Relaxed structures: Y2LuScO6

One point defect at a time was put into Y2LuScO6: O vacancy (next to 3 Sc); Y vacancy; Y interstitial. The perfect cell has 30 atoms. Its lattice was held, and the atoms relaxed.

Y2LuScO6 (P-6m2), relaxed in r2SCAN:
{"group": "P-6m2", "cell": {"a": 3.612, "c": 12.454}, "sites": [["Lu", "1e", "2/3", "1/3", 0], ["O", "1a", 0, 0, 0], ["O", "1b", 0, 0, 0.5], ["O", "2h", "1/3", "2/3", 0.3359], ["O", "2i", "2/3", "1/3", 0.1756], ["Sc", "1d", "1/3", "2/3", 0.5], ["Y", "2g", 0, 0, 0.2569]]}

A neutral O vacancy (next to 3 Sc) in Y2LuScO6 (P-6m2), 30-atom cell, relaxed in r2SCAN:
{"group": "P-62m", "cell": {"a": 6.256, "c": 12.454}, "sites": [["Lu", "3f", 0, 0.3335, 0], ["O", "1a", 0, 0, 0], ["O", "2c", "1/3", "2/3", 0], ["O", "2d", "1/3", "2/3", 0.5], ["O", "6i", 0, 0.335, 0.1758], ["O", "6i", 0, 0.6684, 0.3369], ["Sc", "3g", 0, 0.6558, 0.5], ["Y", "2e", 0, 0, 0.2569], ["Y", "4h", "1/3", "2/3", 0.2572]]}

A neutral O vacancy (next to 3 Sc) in Y2LuScO6 (P-6m2), 30-atom cell, relaxed in PBEsol:
{"group": "P-62m", "cell": {"a": 6.227, "c": 12.368}, "sites": [["Lu", "3f", 0, 0.3336, 0], ["O", "1a", 0, 0, 0], ["O", "2c", "1/3", "2/3", 0], ["O", "2d", "1/3", "2/3", 0.5], ["O", "6i", 0, 0.3354, 0.1764], ["O", "6i", 0, 0.669, 0.3367], ["Sc", "3g", 0, 0.6552, 0.5], ["Y", "2e", 0, 0, 0.2567], ["Y", "4h", "1/3", "2/3", 0.2576]]}

A neutral Y vacancy in Y2LuScO6 (P-6m2), 30-atom cell, spin-polarized, relaxed in r2SCAN:
{"group": "P31m", "cell": {"a": 6.256, "c": 12.454}, "sites": [["Lu", "3c", 0, 0.3368, 0.0038], ["O", "1a", 0, 0, 0.0197], ["O", "1a", 0, 0, 0.5046], ["O", "2b", "1/3", "2/3", 0.5229], ["O", "2b", "1/3", "2/3", 0.9566], ["O", "3c", 0, 0.3096, 0.8239], ["O", "3c", 0, 0.4795, 0.3655], ["O", "3c", 0, 0.5449, 0.1421], ["O", "3c", 0, 0.6519, 0.6639], ["Sc", "3c", 0, 0.6643, 0.4997], ["Y", "1a", 0, 0, 0.7301], ["Y", "2b", "1/3", "2/3", 0.2524], ["Y", "2b", "1/3", "2/3", 0.764]]}

A neutral Y vacancy in Y2LuScO6 (P-6m2), 30-atom cell, spin-polarized, relaxed in PBEsol:
{"group": "P31m", "cell": {"a": 6.227, "c": 12.368}, "sites": [["Lu", "3c", 0, 0.3367, 0.0033], ["O", "1a", 0, 0, 0.0205], ["O", "1a", 0, 0, 0.5082], ["O", "2b", "1/3", "2/3", 0.5243], ["O", "2b", "1/3", "2/3", 0.9555], ["O", "3c", 0, 0.3091, 0.8237], ["O", "3c", 0, 0.485, 0.3628], ["O", "3c", 0, 0.5481, 0.1411], ["O", "3c", 0, 0.6519, 0.6663], ["Sc", "3c", 0, 0.6615, 0.5011], ["Y", "1a", 0, 0, 0.7285], ["Y", "2b", "1/3", "2/3", 0.2523], ["Y", "2b", "1/3", "2/3", 0.7632]]}

A neutral Y interstitial in Y2LuScO6 (P-6m2), 30-atom cell, spin-polarized, relaxed in r2SCAN:
{"group": "P31m", "cell": {"a": 6.256, "c": 12.454}, "sites": [["Lu", "3c", 0, 0.591, 0.9899], ["O", "1a", 0, 0, 0.3273], ["O", "1a", 0, 0, 0.6605], ["O", "2b", "1/3", "2/3", 0.3399], ["O", "2b", "1/3", "2/3", 0.6632], ["O", "3c", 0, 0.2634, 0.9928], ["O", "3c", 0, 0.3327, 0.487], ["O", "3c", 0, 0.6533, 0.8193], ["O", "3c", 0, 0.6668, 0.1785], ["Sc", "1a", 0, 0, 0.4976], ["Sc", "2b", "1/3", "2/3", 0.5055], ["Y", "1a", 0, 0, 0.1065], ["Y", "3c", 0, 0.328, 0.7476], ["Y", "3c", 0, 0.3527, 0.2779]]}

A neutral Y interstitial in Y2LuScO6 (P-6m2), 30-atom cell, spin-polarized, relaxed in PBEsol:
{"group": "P31m", "cell": {"a": 6.227, "c": 12.368}, "sites": [["Lu", "3c", 0, 0.592, 0.9907], ["O", "1a", 0, 0, 0.3247], ["O", "1a", 0, 0, 0.6608], ["O", "2b", "1/3", "2/3", 0.3392], ["O", "2b", "1/3", "2/3", 0.6642], ["O", "3c", 0, 0.2642, 0.9932], ["O", "3c", 0, 0.3327, 0.4858], ["O", "3c", 0, 0.6536, 0.8198], ["O", "3c", 0, 0.6652, 0.1776], ["Sc", "1a", 0, 0, 0.4967], ["Sc", "2b", "1/3", "2/3", 0.5051], ["Y", "1a", 0, 0, 0.1093], ["Y", "3c", 0, 0.3282, 0.7471], ["Y", "3c", 0, 0.3533, 0.2791]]}
